Eu5Au2In4 (Pbam)

The starting structure is that of Er5Ni2In4 (Pbam), with Er replaced by Eu, and Ni replaced by Au.

Method
VASP relaxed the atoms and the lattice in PBE+U, with PBE PAW potentials (In_d, Eu, Au), a 520 eV cutoff, Gaussian smearing of 0.1 eV, U = 6 eV on Eu f and 3×2×7 k-points along the computed cell's own vectors. The spins are collinear and spin–orbit coupling is left out, so no moment has an orbital part. An atom's moment is the part within a sphere round it, so the atoms' moments needn't add up to the cell's. In a test, a search of spin orders like the one below ended with antiparallel spins for three in four known antiferromagnets, and with parallel ones for seven in eight ferromagnets.

Computing times, on virtual CPUs of a shared server
Method | k-points | Work | Runs | Total CPU time
PBE+U (VASP) | 3×2×7 | 1 cell of 22 atoms, relaxed | 5 | 160 h
A total includes any relaxation, mostly from another method's geometry, and further runs for band edges, spin states, other properties or references, whose cells and meshes can differ.

The PBE+U formation energy is against the pure elements, each relaxed by the same method, and has no fitted corrections. In a test on known compounds, such values lay typically 0.05 eV per atom from measured enthalpies, and over 0.18 in one case of ten. It doesn't show whether the crystal is stable against other compounds.

Results
Net spin moment of the 22-atom cell: PBE+U gives 72.03 μB
Formation energy: PBE+U gives −0.571 eV/atom
Volume: PBE+U gives 30.03 Å³ per atom

In PBE+U the state given has parallel spins, and no gap or one of under 0.1 eV. Its spins started with sizes of 7 μB on Eu. The crystal was first relaxed from a start with parallel spins, and two other patterns of signs were then tried at that geometry. The first state is the one given. The nearest other had antiparallel spins that don't cancel, with a net moment of 57.69 μB for this cell, and lay 2 meV per atom of Eu above it. So small a difference leaves the true order open. The relaxation kept the symmetry of the atoms and their starting spins. Any distortions of under 0.02 Å were then averaged out.

Structure
The crystal is orthorhombic (Pbam). Its 22-atom cell in fractional coordinates:
a, b, c = 8.656, 19.124, 3.991 Å; α, β, γ = 90°, 90°, 90°
In 0.7145 0.9306 0.5
In 0.2855 0.0694 0.5
In 0.7855 0.4306 0.5
In 0.2145 0.5694 0.5
In 0.5718 0.6481 0.5
In 0.4282 0.3519 0.5
In 0.9282 0.1481 0.5
In 0.0718 0.8519 0.5
Eu 0.5 0.5 0
Eu 0 0 0
Eu 0.7246 0.2803 0
Eu 0.2754 0.7197 0
Eu 0.7754 0.7803 0
Eu 0.2246 0.2197 0
Eu 0.6167 0.0821 0
Eu 0.3833 0.9179 0
Eu 0.8833 0.5821 0
Eu 0.1167 0.4179 0
Au 0.4996 0.1981 0.5
Au 0.5004 0.8019 0.5
Au 0.0004 0.6981 0.5
Au 0.9996 0.3019 0.5

Spin moments in μB, in the same order of atoms:
PBE+U: 0.00 0.00 0.00 0.00 0.00 0.00 0.00 0.00 6.76 6.76 6.75 6.75 6.75 6.75 6.76 6.76 6.76 6.76 0.00 0.00 0.00 0.00